Relaxed structures: CdS

In CdS, one Cd atom in 16 was replaced by Fe or Pb. All runs used one cell of 32 atoms, in which the atoms and the lattice relaxed.

CdS (F-43m), relaxed in N12 (VASP):
{"group": "F-43m", "cell": {"a": 5.83}, "sites": [["Cd", "4a", 0, 0, 0], ["S", "4c", 0.25, 0.25, 0.25]]}

Fe substituting for Cd in CdS (F-43m), 1 in 16, spin-polarized, relaxed in r2SCAN (VASP):
{"group": "I-43m", "cell": {"a": 11.703}, "sites": [["Cd", "6b", 0, 0, 0.5], ["Cd", "24g", 0.0007, 0.2473, 0.7527], ["Fe", "2a", 0, 0, 0], ["S", "8c", 0.1161, 0.1161, 0.8839], ["S", "24g", 0.1245, 0.3738, 0.6262]]}

Fe substituting for Cd in CdS (F-43m), 1 in 16, spin-polarized, relaxed in PBEsol (VASP):
{"group": "I-43m", "cell": {"a": 11.597}, "sites": [["Cd", "6b", 0, 0, 0.5], ["Cd", "24g", 0.0008, 0.247, 0.753], ["Fe", "2a", 0, 0, 0], ["S", "8c", 0.1148, 0.1148, 0.8852], ["S", "24g", 0.1245, 0.3737, 0.6263]]}

Fe substituting for Cd in CdS (F-43m), 1 in 16, spin-polarized, relaxed in N12 (VASP):
{"group": "I-43m", "cell": {"a": 11.586}, "sites": [["Cd", "6b", 0, 0, 0.5], ["Cd", "24g", 0.0007, 0.247, 0.753], ["Fe", "2a", 0, 0, 0], ["S", "8c", 0.115, 0.115, 0.885], ["S", "24g", 0.1245, 0.3738, 0.6262]]}

Pb substituting for Cd in CdS (F-43m), 1 in 16, relaxed in r2SCAN (VASP):
{"group": "I-43m", "cell": {"a": 11.85}, "sites": [["Cd", "6b", 0, 0, 0.5], ["Cd", "24g", 0.0003, 0.2536, 0.2536], ["Pb", "2a", 0, 0, 0], ["S", "8c", 0.1369, 0.1369, 0.8631], ["S", "24g", 0.1232, 0.1232, 0.3739]]}

Pb substituting for Cd in CdS (F-43m), 1 in 16, relaxed in PBEsol (VASP):
{"group": "I-43m", "cell": {"a": 11.748}, "sites": [["Cd", "6b", 0, 0, 0.5], ["Cd", "24g", 0.0006, 0.2535, 0.2535], ["Pb", "2a", 0, 0, 0], ["S", "8c", 0.1368, 0.1368, 0.8632], ["S", "24g", 0.1233, 0.1233, 0.374]]}

Pb substituting for Cd in CdS (F-43m), 1 in 16, relaxed in N12 (VASP):
{"group": "I-43m", "cell": {"a": 11.744}, "sites": [["Cd", "6b", 0, 0, 0.5], ["Cd", "24g", 0.0003, 0.2534, 0.2534], ["Pb", "2a", 0, 0, 0], ["S", "8c", 0.1368, 0.1368, 0.8632], ["S", "24g", 0.1233, 0.1233, 0.374]]}
